Relaxed structures: BaAg2GaGe

The outermost plane of Ag on both faces of a (100) film of BaAg2GaGe was replaced by Cu, Zn or Au. The film has 20 atoms in its cell. They relaxed, at the in-plane lattice that an earlier step gave it.

A (100) film of BaAg2GaGe, about 9 Å thick (on the ordered crystal's own axes), relaxed in PBEsol:
20
Lattice="4.5489 0 0 0 10.7831 0 0 0 19.8227" pbc="T T F"
Ge 0 1.215 6.432
Ag 0 3.9 6.502
Ba 0 8.139 6.473
Ga 2.274 5.341 6.585
Ag 2.274 0.069 6.697
Ba 2.274 2.652 8.716
Ga 0 5.405 8.743
Ag 2.274 6.748 8.801
Ge 2.274 9.324 8.797
Ag 0 10.73 8.806
Ag 2.274 0.053 11.016
Ge 0 1.459 11.026
Ag 0 4.036 11.021
Ga 2.274 5.378 11.08
Ba 0 8.132 11.107
Ag 0 10.714 13.125
Ga 0 5.443 13.237
Ba 2.274 2.644 13.35
Ag 2.274 6.883 13.321
Ge 2.274 9.568 13.39

A (100) film of BaAg2GaGe, about 9 Å thick (on the ordered crystal's own axes), relaxed in r2SCAN:
20
Lattice="4.5489 0 0 0 10.7831 0 0 0 19.8227" pbc="T T F"
Ge 0 1.175 6.349
Ag 0 3.886 6.391
Ba 0 8.129 6.353
Ga 2.274 5.39 6.516
Ag 2.274 0.04 6.64
Ba 2.274 2.653 8.691
Ga 0 5.381 8.662
Ag 2.274 6.707 8.807
Ge 2.274 9.3 8.769
Ag 0 10.726 8.785
Ag 2.274 0.057 11.037
Ag 0 4.076 11.015
Ge 0 1.483 11.054
Ba 0 8.13 11.132
Ga 2.274 5.402 11.16
Ag 0 10.743 13.183
Ga 0 5.393 13.306
Ag 2.274 6.897 13.432
Ba 2.274 2.655 13.469
Ge 2.274 9.608 13.474

A (100) film of BaAg2GaGe, about 9 Å thick (on the ordered crystal's own axes), with Cu for the outermost Ag, relaxed in PBEsol:
20
Lattice="4.5489 0 0 0 10.7831 0 0 0 19.9569" pbc="T T F"
Ba 0 9.289 5.955
Cu 2.274 0.842 6.744
Ge 0 1.573 6.76
Ga 2.274 4.91 6.787
Cu 0 3.861 7.14
Ga 0 6.181 7.502
Ag 2.274 7.419 7.589
Ge 2.274 9.85 8.367
Ag 0 0.216 9.079
Ba 2.274 2.88 9.436
Ba 0 7.903 10.521
Ag 2.274 10.567 10.878
Ge 0 0.933 11.59
Ag 0 3.364 12.367
Ga 2.274 4.602 12.455
Cu 2.274 6.922 12.817
Ga 0 5.873 13.17
Ge 2.274 9.21 13.197
Cu 0 9.941 13.213
Ba 2.274 1.494 14.002

A (100) film of BaAg2GaGe, about 9 Å thick (on the ordered crystal's own axes), with Cu for the outermost Ag, relaxed in r2SCAN:
20
Lattice="4.5489 0 0 0 10.7831 0 0 0 19.9569" pbc="T T F"
Ba 0 9.131 5.899
Ge 0 1.457 6.643
Cu 2.274 0.731 6.71
Ga 2.274 4.881 6.666
Cu 0 3.752 6.994
Ga 0 6.029 7.541
Ag 2.274 7.323 7.638
Ge 2.274 9.786 8.376
Ag 0 0.199 9.06
Ba 2.274 2.918 9.396
Ba 0 7.865 10.561
Ag 2.274 10.584 10.897
Ge 0 0.997 11.581
Ag 0 3.46 12.319
Ga 2.274 4.754 12.416
Cu 2.274 7.031 12.963
Cu 0 10.052 13.247
Ga 0 5.902 13.291
Ge 2.274 9.326 13.314
Ba 2.274 1.652 14.058

A (100) film of BaAg2GaGe, about 9 Å thick (on the ordered crystal's own axes), with Zn for the outermost Ag, relaxed in PBEsol:
20
Lattice="4.5489 0 0 0 10.7831 0 0 0 19.9569" pbc="T T F"
Zn 2.274 0.188 6.554
Ge 0 1.196 6.61
Ba 0 8.219 6.563
Zn 0 3.776 6.737
Ga 2.274 5.202 6.755
Ge 2.274 9.419 8.623
Ga 0 5.373 8.824
Ag 2.274 6.794 8.824
Ba 2.274 2.608 8.883
Ag 0 0.008 9.042
Ag 2.274 10.775 10.915
Ag 0 3.989 11.133
Ga 2.274 5.41 11.133
Ba 0 8.175 11.074
Ge 0 1.364 11.334
Ga 0 5.581 13.202
Zn 2.274 7.007 13.22
Ge 2.274 9.587 13.347
Ba 2.274 2.564 13.394
Zn 0 10.595 13.403

A (100) film of BaAg2GaGe, about 9 Å thick (on the ordered crystal's own axes), with Zn for the outermost Ag, relaxed in r2SCAN:
20
Lattice="4.5489 0 0 0 10.7831 0 0 0 19.9569" pbc="T T F"
Zn 2.274 0.209 6.53
Ge 0 1.217 6.54
Ba 0 8.187 6.454
Zn 0 3.809 6.636
Ga 2.274 5.207 6.651
Ge 2.274 9.406 8.59
Ga 0 5.361 8.763
Ag 2.274 6.753 8.795
Ba 2.274 2.63 8.876
Ag 0 0.003 9.021
Ag 2.274 10.78 10.936
Ba 0 8.153 11.081
Ag 0 4.03 11.162
Ga 2.274 5.422 11.194
Ge 0 1.377 11.366
Ga 0 5.576 13.306
Zn 2.274 6.974 13.321
Ge 2.274 9.566 13.417
Zn 0 10.574 13.427
Ba 2.274 2.596 13.503

A (100) film of BaAg2GaGe, about 9 Å thick (on the ordered crystal's own axes), with Au for the outermost Ag, relaxed in PBEsol:
20
Lattice="4.5489 0 0 0 10.7831 0 0 0 19.9569" pbc="T T F"
Ge 0 1.245 6.499
Ba 0 8.217 6.515
Ga 2.274 5.233 6.573
Au 0 3.896 6.739
Au 2.274 0.114 6.754
Ba 2.274 2.647 8.835
Ag 2.274 6.752 8.758
Ge 2.274 9.338 8.793
Ga 0 5.437 8.906
Ag 0 10.752 8.93
Ag 2.274 0.031 11.027
Ga 2.274 5.346 11.051
Ba 0 8.136 11.122
Ge 0 1.445 11.163
Ag 0 4.031 11.199
Au 2.274 6.887 13.218
Au 0 10.669 13.203
Ba 2.274 2.566 13.442
Ga 0 5.55 13.383
Ge 2.274 9.538 13.458

A (100) film of BaAg2GaGe, about 9 Å thick (on the ordered crystal's own axes), with Au for the outermost Ag, relaxed in r2SCAN:
20
Lattice="4.5489 0 0 0 10.7831 0 0 0 19.9569" pbc="T T F"
Ge 0 1.227 6.432
Ba 0 8.198 6.399
Ga 2.274 5.253 6.48
Au 2.274 0.106 6.662
Au 0 3.913 6.686
Ag 2.274 6.737 8.731
Ge 2.274 9.341 8.72
Ba 2.274 2.639 8.82
Ga 0 5.432 8.898
Ag 0 10.751 8.935
Ag 2.274 0.032 11.022
Ga 2.274 5.351 11.059
Ba 0 8.144 11.137
Ge 0 1.442 11.237
Ag 0 4.046 11.226
Au 2.274 6.87 13.271
Au 0 10.677 13.295
Ga 0 5.53 13.477
Ge 2.274 9.556 13.524
Ba 2.274 2.585 13.558
